Crystal record: CaAlGa2 (Cmcm)

CaAlGa2 was built from CaZnGa2 (Cmcm) by replacing Zn by Al.

How was it computed?
r2SCAN: meta-GGA DFT, gave the structure
HSE06: hybrid DFT, at the r2SCAN geometry
PBEsol: plane-wave DFT, relaxed for itself
SevenNet-0: machine-learned potential, relaxed for itself

Computing times, on virtual CPUs of a shared AMD EPYC server
Method | k-points | One run
r2SCAN | 10×10×6 | 87 s on 1 CPU
PBEsol | 10×10×6 | 66 s on 1 CPU
r2SCAN+rVV10 | 10×10×6 | 58 s on 1 CPU
HSE06 | 8×8×5 | 2.5 min on 6 CPUs
SevenNet-0 | n/a | under 1 s on 1 CPU
One run is the wall time to compute the 8-atom cell from scratch, at fixed geometry with those k-points, plus any analysis of its bands, orbitals and charges, which differs between methods.

HSE06 tends to make a metal's bands too wide and its moments too large, so a GGA is often nearer to measurement. The density of states is a broadened average over interpolated bands, and can be 20% or more from the value at the Fermi level itself.

Where are the atoms?
{"space_group": "Cmcm (No. 63)", "abc_angstrom": [4.347, 11.01, 6.724], "angles": [90, 90, 90], "sites": [["Ca", "4c", 0, 0.0814, 0.75], ["Al", "4c", 0, 0.2058, 0.25], ["Ga", "8f", 0, 0.6195, 0.0535]]}

What is known of its stability?
At 0 K, PBEsol finds it unstable against strain.

What does the calculation predict?
Formation energy (eV/atom): r2SCAN gives −0.378, PBEsol gives −0.369, SevenNet-0 gives −0.390
Volume per atom (Å³): r2SCAN gives 20.11, PBEsol gives 19.72, SevenNet-0 gives 20.42
Density of states at E_F (states/eV per atom): r2SCAN gives 0.34, HSE06 gives 0.26, PBEsol gives 0.38
Highest phonon at Γ (cm⁻¹): PBEsol gives 281, SevenNet-0 gives 230

It has no band gap in r2SCAN. It has none in HSE06 either.